Relaxed structures: CdZn2O3

In CdZn2O3, one Zn atom in 8 (site 2 of 4) was replaced by Al or Fe. All runs used one cell of 24 atoms, in which the atoms and the lattice relaxed.

CdZn2O3 (Pm), relaxed in r2SCAN:
{"group": "Pm", "cell": {"a": 5.787, "b": 3.315, "c": 8.215, "beta": 90.34}, "sites": [["Cd", "1a", 0.489, 0, 0.008], ["Cd", "1a", 0.8479, 0, 0.3329], ["O", "1a", 0.1447, 0, 0.9028], ["O", "1a", 0.4817, 0, 0.2734], ["O", "1a", 0.83, 0, 0.598], ["O", "1b", 0.0358, 0.5, 0.2251], ["O", "1b", 0.3287, 0.5, 0.5892], ["O", "1b", 0.6826, 0.5, 0.906], ["Zn", "1a", 0.163, 0, 0.6652], ["Zn", "1b", 0.0015, 0.5, 0.9849], ["Zn", "1b", 0.3323, 0.5, 0.3467], ["Zn", "1b", 0.6628, 0.5, 0.6677]]}

CdZn2O3 (Pm), relaxed in PBEsol:
{"group": "Pm", "cell": {"a": 5.779, "b": 3.308, "c": 8.198, "beta": 90.47}, "sites": [["Cd", "1b", 0.4907, 0.5, 0.0076], ["Cd", "1b", 0.8461, 0.5, 0.3333], ["O", "1a", 0.0335, 0, 0.226], ["O", "1a", 0.3291, 0, 0.589], ["O", "1a", 0.6835, 0, 0.9059], ["O", "1b", 0.1459, 0.5, 0.9032], ["O", "1b", 0.4805, 0.5, 0.2725], ["O", "1b", 0.8303, 0.5, 0.5981], ["Zn", "1a", 0.0027, 0, 0.9856], ["Zn", "1a", 0.3312, 0, 0.3463], ["Zn", "1a", 0.663, 0, 0.6674], ["Zn", "1b", 0.1635, 0.5, 0.6651]]}

CdZn2O3 (Pm), relaxed in r2SCAN+rVV10:
{"group": "Pm", "cell": {"a": 5.764, "b": 3.302, "c": 8.193, "beta": 90.3}, "sites": [["Cd", "1b", 0.4877, 0.5, 0.009], ["Cd", "1b", 0.8498, 0.5, 0.3329], ["O", "1a", 0.0377, 0, 0.2243], ["O", "1a", 0.3282, 0, 0.5893], ["O", "1a", 0.6814, 0, 0.906], ["O", "1b", 0.144, 0.5, 0.9024], ["O", "1b", 0.483, 0.5, 0.2741], ["O", "1b", 0.8295, 0.5, 0.5979], ["Zn", "1a", 0.0006, 0, 0.9844], ["Zn", "1a", 0.3333, 0, 0.3472], ["Zn", "1a", 0.6621, 0, 0.6677], ["Zn", "1b", 0.1626, 0.5, 0.665]]}

CdZn2O3 (Pm), relaxed in HSE06:
{"group": "Pm", "cell": {"a": 5.805, "b": 3.33, "c": 8.23, "beta": 90.28}, "sites": [["Cd", "1b", 0.4905, 0.5, 0.0062], ["Cd", "1b", 0.8453, 0.5, 0.3331], ["O", "1a", 0.0315, 0, 0.2278], ["O", "1a", 0.3296, 0, 0.5886], ["O", "1a", 0.6824, 0, 0.9069], ["O", "1b", 0.1464, 0.5, 0.9043], ["O", "1b", 0.4817, 0.5, 0.2709], ["O", "1b", 0.8311, 0.5, 0.5973], ["Zn", "1a", 0.0017, 0, 0.9863], ["Zn", "1a", 0.3318, 0, 0.345], ["Zn", "1a", 0.6643, 0, 0.6679], ["Zn", "1b", 0.1638, 0.5, 0.6658]]}

Al substituting for Zn (site 2 of 4) in CdZn2O3 (Pm), 1 in 8, relaxed in r2SCAN:
24
Lattice="0 -6.5787 0 5.8492 -3.2894 -0.0792 -0.1129 3.2894 8.1461" pbc="T T T"
Zn 5.787 -3.289 0.026
Zn 5.821 -6.579 0.054
O 4.956 -8.222 0.73
O 1.801 -6.579 0.714
O 4.956 -4.936 0.73
O 1.823 -3.289 0.736
Zn 4.875 -4.916 2.679
Zn 1.931 -3.289 2.689
Zn 4.875 -1.663 2.679
Zn 1.904 0 2.679
O 0.954 -4.937 3.27
O 3.874 -3.289 3.296
O 0.954 -1.642 3.27
O 3.911 -6.579 3.468
Al 3.858 -6.579 5.273
Zn 3.857 -3.289 5.271
Cd 0.865 -1.638 5.45
Cd 0.865 1.638 5.45
O 3.051 -5.074 5.801
O 3.051 -1.504 5.801
O 5.434 -6.579 6.121
O 5.563 -3.289 6.226
Cd 2.841 -4.935 8.041
Cd 2.841 -1.643 8.041

Al substituting for Zn (site 2 of 4) in CdZn2O3 (Pm), 1 in 8, relaxed in PBEsol:
24
Lattice="0 -6.5727 0 5.8304 -3.2863 -0.0757 -0.1078 3.2863 8.1341" pbc="T T T"
Zn 5.767 -3.286 0.029
Zn 5.798 -6.573 0.054
O 4.938 -8.214 0.73
O 1.798 -6.573 0.713
O 4.938 -4.931 0.73
O 1.816 -3.286 0.737
Zn 1.902 -6.573 2.677
Zn 4.857 -4.912 2.679
Zn 1.927 -3.286 2.688
Zn 4.857 -1.661 2.679
O 0.953 -4.931 3.264
O 3.862 -3.286 3.294
O 0.953 -1.641 3.264
O 3.894 -6.573 3.458
Al 3.849 -6.573 5.272
Zn 3.854 -3.286 5.266
Cd 0.867 -1.634 5.435
Cd 0.867 1.634 5.435
O 3.042 -5.06 5.805
O 3.042 -1.513 5.805
O 5.436 -6.573 6.118
O 5.558 -3.286 6.218
Cd 2.833 -4.933 8.034
Cd 2.833 -1.64 8.034

Al substituting for Zn (site 2 of 4) in CdZn2O3 (Pm), 1 in 8, relaxed in r2SCAN+rVV10:
24
Lattice="0 -6.5515 0 5.8329 -3.2757 -0.0845 -0.1203 3.2757 8.1187" pbc="T T T"
Zn 5.771 -3.276 0.021
Zn 5.805 -6.551 0.051
O 4.941 -8.188 0.723
O 1.795 -6.551 0.712
O 4.941 -4.915 0.723
O 1.819 -3.276 0.732
Zn 1.904 -6.551 2.67
Zn 4.86 -4.896 2.667
Zn 1.926 -3.276 2.68
Zn 4.86 -1.656 2.667
O 0.95 -4.916 3.26
O 3.861 -3.276 3.28
O 0.95 -1.635 3.26
O 3.897 -6.551 3.448
Al 3.84 -6.551 5.249
Zn 3.838 -3.276 5.249
Cd 0.855 -1.632 5.434
Cd 0.855 1.632 5.434
O 3.034 -5.051 5.775
O 3.034 -1.5 5.775
O 5.411 -6.551 6.1
O 5.538 -3.276 6.203
Cd 2.826 -4.913 8.006
Cd 2.826 -1.638 8.006

Al substituting for Zn (site 2 of 4) in CdZn2O3 (Pm), 1 in 8, relaxed in HSE06:
24
Lattice="0 -6.6149 0 5.853 -3.3075 -0.0618 -0.0884 3.3075 8.1697" pbc="T T T"
Zn 5.795 -3.307 0.043
Zn 5.827 -6.615 0.06
O 4.958 -8.267 0.741
O 1.815 -6.615 0.713
O 4.958 -4.963 0.741
O 1.831 -3.307 0.737
Zn 4.882 -4.944 2.7
Zn 1.935 -3.307 2.698
Zn 4.882 -1.671 2.7
Zn 1.903 0 2.689
O 0.959 -4.964 3.287
O 3.884 -3.307 3.324
O 0.959 -1.651 3.287
O 3.921 -6.615 3.503
Al 3.875 -6.615 5.31
Zn 3.881 -3.307 5.304
Cd 0.885 -1.648 5.461
Cd 0.885 1.648 5.461
O 3.067 -5.108 5.845
O 3.067 -1.507 5.845
O 5.464 -6.615 6.14
O 5.603 -3.307 6.244
Cd 2.868 -4.966 8.084
Cd 2.868 -1.649 8.084

Fe substituting for Zn (site 2 of 4) in CdZn2O3 (Pm), 1 in 8, spin-polarized, relaxed in r2SCAN:
24
Lattice="0 -6.6528 0 5.7953 -3.3264 -0.0077 -0.0107 3.3264 8.2212" pbc="T T T"
Zn 5.783 -6.653 0.119
Zn 5.763 -3.326 0.135
O 4.943 -8.31 0.795
O 1.819 -6.653 0.761
O 4.943 -4.996 0.795
O 1.832 -3.326 0.768
Zn 4.846 -4.982 2.745
Zn 1.944 -3.326 2.728
Zn 4.846 -1.671 2.745
Zn 1.909 0 2.722
O 0.97 -4.984 3.308
O 0.97 -1.669 3.308
O 3.859 -6.653 3.407
O 3.88 -3.326 3.367
Fe 3.876 -6.653 5.359
Zn 3.912 -3.326 5.352
Cd 0.899 -1.665 5.488
Cd 0.899 1.665 5.488
O 3.048 -5.01 5.945
O 3.048 -1.642 5.945
O 5.543 -6.653 6.358
O 5.608 -3.326 6.361
Cd 2.937 -4.988 8.164
Cd 2.937 -1.664 8.164

Fe substituting for Zn (site 2 of 4) in CdZn2O3 (Pm), 1 in 8, spin-polarized, relaxed in PBEsol:
24
Lattice="0 -6.6243 0 5.7944 -3.3121 -0.0264 -0.0374 3.3121 8.1989" pbc="T T T"
Zn 5.773 -6.624 0.097
Zn 5.757 -3.312 0.108
O 4.931 -8.277 0.774
O 1.812 -6.624 0.755
O 4.931 -4.972 0.774
O 1.822 -3.312 0.762
Zn 4.838 -4.956 2.724
Zn 1.936 -3.312 2.718
Zn 4.838 -1.668 2.724
Zn 1.907 0 2.713
O 0.962 -4.964 3.297
O 0.962 -1.66 3.297
O 3.857 -6.624 3.391
O 3.867 -3.312 3.351
Fe 3.873 -6.624 5.33
Zn 3.889 -3.312 5.33
Cd 0.887 -1.652 5.467
Cd 0.887 1.652 5.467
O 3.033 -5.006 5.922
O 3.033 -1.619 5.922
O 5.529 -6.624 6.306
O 5.589 -3.312 6.321
Cd 2.899 -4.968 8.134
Cd 2.899 -1.656 8.134

Fe substituting for Zn (site 2 of 4) in CdZn2O3 (Pm), 1 in 8, spin-polarized, relaxed in r2SCAN+rVV10:
24
Lattice="0 -6.6285 0 5.7713 -3.3142 -0.0042 -0.0058 3.3142 8.1978" pbc="T T T"
Zn 5.763 -6.628 0.125
Zn 5.741 -3.314 0.142
O 4.925 -8.279 0.799
O 1.816 -6.628 0.761
O 4.925 -4.978 0.799
O 1.831 -3.314 0.768
Zn 4.828 -4.964 2.742
Zn 1.942 -3.314 2.722
Zn 4.828 -1.664 2.742
Zn 1.905 0 2.716
O 0.97 -4.965 3.3
O 0.97 -1.663 3.3
O 3.845 -6.629 3.396
O 3.867 -3.314 3.359
Fe 3.861 -6.629 5.342
Zn 3.898 -3.314 5.335
Cd 0.892 -1.66 5.474
Cd 0.892 1.66 5.474
O 3.035 -4.991 5.925
O 3.035 -1.637 5.925
O 5.516 -6.628 6.351
O 5.581 -3.314 6.353
Cd 2.935 -4.969 8.135
Cd 2.935 -1.659 8.135
